Relaxed structures: ScIn2GaN4

Hydrostatic pressure was applied to ScIn2GaN4. The atoms and the lattice relaxed at each pressure.

ScIn2GaN4 (Cm), relaxed in revTPSS (VASP):
{"group": "Cm", "cell": {"a": 12.61, "b": 3.457, "c": 5.994, "beta": 117.98}, "sites": [["Ga", "2a", 0.4994, 0.5, 0.6652], ["In", "2a", 0.2556, 0, 0.5875], ["In", "2a", 0.4989, 0, 0.1682], ["N", "2a", 0.0531, 0.5, 0.8678], ["N", "2a", 0.0597, 0, 0.4149], ["N", "2a", 0.3051, 0, 0.9813], ["N", "2a", 0.3221, 0.5, 0.4764], ["Sc", "2a", 0.246, 0.5, 0.0786]]}

ScIn2GaN4 (Cm), at 2.5 GPa, relaxed in PBEsol (VASP):
{"group": "Cm", "cell": {"a": 12.453, "b": 3.41, "c": 5.907, "beta": 117.85}, "sites": [["Ga", "2a", 0.4996, 0.5, 0.6655], ["In", "2a", 0.2551, 0, 0.5867], ["In", "2a", 0.4986, 0, 0.168], ["N", "2a", 0.0536, 0.5, 0.8692], ["N", "2a", 0.0599, 0, 0.4138], ["N", "2a", 0.3053, 0, 0.9813], ["N", "2a", 0.3219, 0.5, 0.4766], ["Sc", "2a", 0.246, 0.5, 0.0789]]}

ScIn2GaN4 (Cm), at 2.5 GPa, relaxed in revTPSS (VASP):
{"group": "Cm", "cell": {"a": 12.538, "b": 3.438, "c": 5.961, "beta": 117.97}, "sites": [["Ga", "2a", 0.4997, 0.5, 0.6658], ["In", "2a", 0.2557, 0, 0.5872], ["In", "2a", 0.4989, 0, 0.1683], ["N", "2a", 0.0528, 0.5, 0.8675], ["N", "2a", 0.0598, 0, 0.4152], ["N", "2a", 0.305, 0, 0.9811], ["N", "2a", 0.3223, 0.5, 0.4764], ["Sc", "2a", 0.2458, 0.5, 0.0786]]}

ScIn2GaN4 (Cm), at 5 GPa, relaxed in PBEsol (VASP):
{"group": "Cm", "cell": {"a": 12.388, "b": 3.392, "c": 5.877, "beta": 117.84}, "sites": [["Ga", "2a", 0.4998, 0.5, 0.666], ["In", "2a", 0.2551, 0, 0.5864], ["In", "2a", 0.4986, 0, 0.1681], ["N", "2a", 0.0533, 0.5, 0.869], ["N", "2a", 0.06, 0, 0.414], ["N", "2a", 0.3052, 0, 0.9811], ["N", "2a", 0.3221, 0.5, 0.4765], ["Sc", "2a", 0.2458, 0.5, 0.0788]]}

ScIn2GaN4 (Cm), at 5 GPa, relaxed in revTPSS (VASP):
{"group": "Cm", "cell": {"a": 12.47, "b": 3.42, "c": 5.93, "beta": 117.95}, "sites": [["Ga", "2a", 0.4999, 0.5, 0.6664], ["In", "2a", 0.2558, 0, 0.5869], ["In", "2a", 0.4989, 0, 0.1685], ["N", "2a", 0.0524, 0.5, 0.8672], ["N", "2a", 0.06, 0, 0.4155], ["N", "2a", 0.3049, 0, 0.9808], ["N", "2a", 0.3225, 0.5, 0.4763], ["Sc", "2a", 0.2456, 0.5, 0.0785]]}

ScIn2GaN4 (Cm), at 7.5 GPa, relaxed in PBEsol (VASP):
{"group": "Cm", "cell": {"a": 12.327, "b": 3.376, "c": 5.849, "beta": 117.82}, "sites": [["Ga", "2a", 0.0001, 0, 0.6665], ["In", "2a", 0.2552, 0, 0.5862], ["In", "2a", 0.4985, 0, 0.1682], ["N", "2a", 0.0531, 0.5, 0.8688], ["N", "2a", 0.0601, 0, 0.4143], ["N", "2a", 0.3051, 0, 0.9809], ["N", "2a", 0.3223, 0.5, 0.4765], ["Sc", "2a", 0.2456, 0.5, 0.0787]]}

ScIn2GaN4 (Cm), at 7.5 GPa, relaxed in revTPSS (VASP):
{"group": "Cm", "cell": {"a": 12.407, "b": 3.403, "c": 5.901, "beta": 117.94}, "sites": [["Ga", "2a", 0.0002, 0, 0.667], ["In", "2a", 0.2559, 0, 0.5866], ["In", "2a", 0.4988, 0, 0.1687], ["N", "2a", 0.0521, 0.5, 0.8671], ["N", "2a", 0.0601, 0, 0.4157], ["N", "2a", 0.3048, 0, 0.9806], ["N", "2a", 0.3228, 0.5, 0.4761], ["Sc", "2a", 0.2453, 0.5, 0.0783]]}
